Computed properties of Ta2Nb2VN5 (C2/m)

The starting structure is that of NbN (Fm-3m), with 2/5 of the Nb replaced by Ta and 1/5 of the Nb replaced by V in one ordered arrangement.

We optimised the atoms and lattice with plane-wave PBEsol in VASP, keeping the symmetry. For comparison we relaxed it with the machine-learned potential PET-OMAD-S.

Computing times, on virtual CPUs of a shared server
Method | k-points | One run
PBEsol (VASP) | 10×10×10 | 4 min on 8 CPUs
LAK (VASP) | 10×10×10 | 6.3 min on 12 CPUs
PET-OMAD-S | n/a | under 1 s on 1 CPU
One run is the wall time to compute the 10-atom cell from scratch, at fixed geometry with those k-points, plus any analysis of its bands, orbitals and charges, which differs between methods.

A machine-learned potential finds that this structure, once disturbed, distorts and gains at least 53 meV per atom. The density of states is a broadened average over interpolated bands, and can be 20% or more from the value at the Fermi level itself. The k-mesh alone can make changes of about 3% in the density of states, so its trend here is hardly resolved.

data_Ta2Nb2VN5
_symmetry_space_group_name_H-M 'C2/m'
_symmetry_Int_Tables_number 12
_cell_length_a 10.161
_cell_length_b 3.045
_cell_length_c 7.52
_cell_angle_alpha 90
_cell_angle_beta 119.12
_cell_angle_gamma 90
loop_
_atom_site_label
_atom_site_fract_x
_atom_site_fract_y
_atom_site_fract_z
N1 0.3957 0 0.077
N2 0.2064 0 0.2961
N3 0 0 0.5
V1 0 0 0
Nb1 0.5926 0 0.3793
Ta1 0.188 0 0.7949

At 0 K, PET-OMAD-S finds it unstable, with imaginary vibration at the zone centre (down to 151i cm⁻¹).

Property | Method and value
Formation energy (eV/atom) | PBEsol gives −1.163, PET-OMAD-S gives −1.149
Volume per atom (Å³) | PBEsol gives 10.16, PET-OMAD-S gives 10.15
Bulk modulus (GPa) | PET-OMAD-S gives 302
Density of states at E_F (states/eV per atom) | PBEsol gives 0.47

It has no band gap in PBEsol, and the states at the Fermi level are mainly V d and Nb d.